Relaxed structures: AlInGa2Sb4

Biaxial strain was applied to AlInGa2Sb4 in the (100) plane. Positive strain is tensile. The atoms and the rest of the lattice relaxed, so that the only stress is the imposed one.

AlInGa2Sb4 (P-4m2), relaxed in PBE (VASP):
{"group": "P-4m2", "cell": {"a": 4.474, "c": 12.66}, "sites": [["Al", "1a", 0, 0, 0], ["Ga", "2f", 0.5, 0.5, 0.2424], ["In", "1d", 0, 0, 0.5], ["Sb", "2g", 0, 0.5, 0.3624], ["Sb", "2g", 0, 0.5, 0.8789]]}

AlInGa2Sb4 (P-4m2), -0.5% biaxial strain in the (100) plane, relaxed in PBE (VASP):
{"group": "Pmm2", "cell": {"a": 4.451, "b": 4.491, "c": 12.597}, "sites": [["Al", "1a", 0, 0, 0.9996], ["Ga", "1d", 0.5, 0.5, 0.2419], ["Ga", "1d", 0.5, 0.5, 0.7573], ["In", "1a", 0, 0, 0.4994], ["Sb", "1b", 0, 0.5, 0.3628], ["Sb", "1b", 0, 0.5, 0.8794], ["Sb", "1c", 0.5, 0, 0.1215], ["Sb", "1c", 0.5, 0, 0.6381]]}

AlInGa2Sb4 (P-4m2), -1% biaxial strain in the (100) plane, relaxed in PBE (VASP):
{"group": "Pmm2", "cell": {"a": 4.429, "b": 4.504, "c": 12.534}, "sites": [["Al", "1a", 0, 0, 0.9993], ["Ga", "1d", 0.5, 0.5, 0.2416], ["Ga", "1d", 0.5, 0.5, 0.757], ["In", "1a", 0, 0, 0.4991], ["Sb", "1b", 0, 0.5, 0.363], ["Sb", "1b", 0, 0.5, 0.8797], ["Sb", "1c", 0.5, 0, 0.1218], ["Sb", "1c", 0.5, 0, 0.6384]]}

AlInGa2Sb4 (P-4m2), -1.5% biaxial strain in the (100) plane, relaxed in PBE (VASP):
{"group": "Pmm2", "cell": {"a": 4.407, "b": 4.519, "c": 12.47}, "sites": [["Al", "1a", 0, 0, 0.999], ["Ga", "1d", 0.5, 0.5, 0.2413], ["Ga", "1d", 0.5, 0.5, 0.7568], ["In", "1a", 0, 0, 0.4987], ["Sb", "1b", 0, 0.5, 0.3633], ["Sb", "1b", 0, 0.5, 0.88], ["Sb", "1c", 0.5, 0, 0.1221], ["Sb", "1c", 0.5, 0, 0.6389]]}

AlInGa2Sb4 (P-4m2), -1.5% biaxial strain in the (100) plane, other dimensions held, relaxed in PBE (VASP):
{"group": "Pmm2", "cell": {"a": 4.407, "b": 4.474, "c": 12.47}, "sites": [["Al", "1a", 0, 0, 0.9994], ["Ga", "1d", 0.5, 0.5, 0.2417], ["Ga", "1d", 0.5, 0.5, 0.7571], ["In", "1a", 0, 0, 0.4992], ["Sb", "1b", 0, 0.5, 0.3629], ["Sb", "1b", 0, 0.5, 0.8796], ["Sb", "1c", 0.5, 0, 0.1217], ["Sb", "1c", 0.5, 0, 0.6385]]}
